Orthorhombic RuCoAs from first principles

The starting structure is that of Ru2P (Pnma), with the Ru on one of its sites replaced by Co, and P replaced by As.

Method
VASP relaxed the atoms and the lattice in PBE, with PBE PAW potentials (Co, As, Ru_pv), a 520 eV cutoff, Gaussian smearing of 0.1 eV and 5×7×4 k-points along the computed cell's own vectors. The spins are collinear and spin–orbit coupling is left out, so no moment has an orbital part. An atom's moment is the part within a sphere round it, so the atoms' moments needn't add up to the cell's. In a test, such moments on V to Ni lay typically 0.2 to 0.4 μB from measured ordered moments. In a test, a search of spin orders like the one below ended with antiparallel spins for three in four known antiferromagnets, and with parallel ones for seven in eight ferromagnets.

Computing times, on virtual CPUs of a shared server
Method | k-points | Work | Runs | Total CPU time
PBE (VASP) | 5×7×4 | 1 cell of 12 atoms, relaxed | 11 | 6.4 h
A total includes any relaxation, mostly from another method's geometry, and further runs for band edges, spin states, other properties or references, whose cells and meshes can differ.

The atoms moved far, or the cell changed much in shape, as it relaxed. So its bonds may not be those of the starting structure. The PBE formation energy is against the pure elements, each relaxed by the same method, and has no fitted corrections. In a test on known compounds, such values lay typically 0.05 eV per atom from measured enthalpies, and over 0.18 in one case of ten. It doesn't show whether the crystal is stable against other compounds.

Structure
The crystal is orthorhombic, Pnma (No. 62), with a = 5.078 Å, b = 3.798 Å, c = 8.129 Å. These and the sites are of the conventional cell, and the computed one has 12 atoms.

Element | Site | Position | Spin moment in PBE (μB)
Co | 4c | 0.4798, 1/4, 0.2310 | 0.62
As | 4c | 0.2207, 3/4, 0.3673 | −0.01
Ru | 4c | 0.2083, 3/4, 0.0550 | 0.02

Results
Net spin moment of the 12-atom cell: PBE gives 2.40 μB
Formation energy: PBE gives −0.015 eV/atom
Volume: PBE gives 13.07 Å³ per atom

In PBE the state given has parallel spins, and no gap or one of under 0.1 eV. Its spins started with sizes of 2.5 μB on Co. The crystal was first relaxed from a start with parallel spins, and two other patterns of signs were then tried at that geometry. The first state is the one given. The nearest other had antiparallel spins that cancel, and lay within 1 meV per atom of Co of it, above or below. So small a difference leaves the true order open. The relaxation kept the symmetry of the atoms and their starting spins. Any distortions of under 0.02 Å were then averaged out.